Relaxed structures: Y2TaNbO8

One point defect at a time was put into Y2TaNbO8: Y vacancy (site 1 of 2); Y vacancy (site 2 of 2); O interstitial. The perfect cell has 24 atoms. Its lattice was held, and the atoms relaxed.

A neutral O interstitial in Y2TaNbO8 (C2), 24-atom cell, relaxed in r2SCAN (VASP):
25
Lattice="-0.1603 -5.4888 -3.8255 -0.1603 5.4888 -3.8255 7.0296 0 0.0313" pbc="T T T"
O 3.284 -0.357 -5.84
Y 5.007 1.286 -5.83
Nb 1.49 1.086 -5.713
O 6.674 -0.422 -5.597
O 0.06 2.21 -5.373
O 3.57 -3.328 -5.172
O 4.75 3.296 -4.734
O 1.223 -2.365 -4.131
O 1.616 0.294 -3.97
Y 3.32 -1.48 -3.8
Ta 6.852 -1.175 -3.804
Y 6.841 3.98 -3.821
Ta 3.237 4.417 -3.825
O 1.541 -5.263 -3.674
O 5.017 0.349 -3.671
O 5.438 -2.353 -3.485
O 1.962 3.099 -3.525
O 4.717 3.129 -3.263
O 3.035 -3.267 -2.277
O 0.003 -0.417 -2.064
O 6.668 2.206 -2.143
Nb 5.18 1.139 -1.918
Y 1.683 1.363 -1.902
O 3.241 -0.377 -1.82
O 5.298 0.245 -0.17
